Computed properties of Nb2WIrO8 (Cmm2)

This crystal was built from Nb2WRuO8 (Cmm2; itself made from RuO2 by substitution) by replacing Ru by Ir.

We optimised the atoms and lattice with plane-wave PBE in Quantum ESPRESSO, keeping the symmetry. For comparison we relaxed it with the machine-learned potential PET-OMat-S.

Computing times, on virtual CPUs of a shared server
Method | k-points | One run
PBE (Quantum ESPRESSO) | 7×7×6 | 3.1 min on 8 CPUs
TPSS (VASP) | 7×7×6 | not given
PET-OMat-S | n/a | under 1 s on 1 CPU
One run is the wall time to compute the 12-atom cell from scratch, at fixed geometry with those k-points, plus any analysis of its bands, orbitals and charges, which differs between methods.

A machine-learned potential finds that this structure, once disturbed, distorts and gains at least 12 meV per atom. The density of states is a broadened average over interpolated bands, and can be 20% or more from the value at the Fermi level itself. The orbitals' densities at the program's own Fermi level add up to more than the PBE density of states. Two such values in three are over 10% too low, and some by half.

The crystal is orthorhombic (Cmm2). Its primitive cell in POSCAR format:
Nb2WIrO8
1.0
0.0329 -4.9075 0
-4.9076 -0.0039 0
0 0 -5.7746
O Nb Ir W
8 2 1 1
Direct
0.8 0.8 0.2481
0.2 0.2 0.2481
0.2854 0.7146 0.9972
0.7146 0.2854 0.9972
0.7798 0.7798 0.7418
0.2202 0.2202 0.7418
0.294 0.706 0.5105
0.706 0.294 0.5105
0.5 0.5 0.2323
0 0 0.5149
0 0 0.9848
0.5 0.5 0.773

At 0 K, PET-OMat-S finds it unstable, with imaginary vibration in a supercell of 48 atoms (down to 108i cm⁻¹).

Property | Method and value
Formation energy (eV/atom) | PBE gives −1.958
Volume per atom (Å³) | PBE gives 11.59, PET-OMat-S gives 12.01
Bulk modulus (GPa) | PET-OMat-S gives 218
Density of states within 0.4 eV of E_F (states/eV per atom) | PBE gives 0.33

It has no band gap in PBE, and the states at the Fermi level are mainly Nb d and W d.